Orthorhombic Pt3Ag7 from first principles

The starting structure is a calculated one from the Alexandria database (agm003204685).

Structure relaxed by r2SCAN in our DFT code. Also run on that structure: the hybrid HSE06 (our DFT code). Relaxed separately: PBEsol (our DFT code) and the machine-learned potential PET-OMAD-S.

Computing times, on virtual CPUs of a shared AMD EPYC server
Method | k-points | One run
r2SCAN (our DFT code) | 11×8×2 | 2.4 min on 2 CPUs
r2SCAN (VASP) | 11×8×2 | not given
PBEsol (our DFT code) | 11×8×2 | 94 s on 1 CPU
HSE06 (our DFT code) | 10×8×2 | 79 s on 6 CPUs
HSE12s (our DFT code) | 10×8×2 | 1.8 min on 6 CPUs
PET-OMAD-S | n/a | under 1 s on 1 CPU
One run is the wall time to compute the 10-atom cell from scratch, at fixed geometry with those k-points, plus any analysis of its bands, orbitals and charges, which differs between methods.

HSE06 tends to make a metal's bands too wide and its moments too large, so a GGA is often nearer to measurement. The density of states is a broadened average over interpolated bands, and can be 20% or more from the value at the Fermi level itself.

Formation energy (eV/atom): r2SCAN gives 0.005, PBEsol gives 0.021, PET-OMAD-S gives 0.030
Volume per atom (Å³): r2SCAN gives 16.51, PBEsol gives 16.02, PET-OMAD-S gives 16.02
Bulk modulus (GPa): PBEsol gives 159, PET-OMAD-S gives 151
Density of states at E_F (states/eV per atom): r2SCAN gives 0.47, HSE06 gives 0.38, PBEsol gives 0.51
Shear modulus (GPa): PBEsol gives 46, PET-OMAD-S gives 48
Debye temperature from elasticity (K): PBEsol gives 242, PET-OMAD-S gives 247
Highest phonon at Γ (cm⁻¹): PBEsol gives 187, PET-OMAD-S gives 186

It has no band gap in r2SCAN. It has none in HSE06 or HSE12s either.

At 0 K, PBEsol finds no imaginary vibration at the zone centre.

The crystal is orthorhombic (Pmm2). Its primitive cell in extended XYZ format, in Å:
10
Lattice="2.8259 0 0 0 4.1 0 0 0 14.2503" pbc="T T T"
Ag 0 0 5.566
Ag 0 0 8.473
Ag 0 0 11.391
Ag 1.413 2.05 1.372
Ag 1.413 2.05 6.992
Ag 1.413 2.05 9.911
Ag 1.413 2.05 12.826
Pt 0 0 14.244
Pt 0 0 2.793
Pt 1.413 2.05 4.133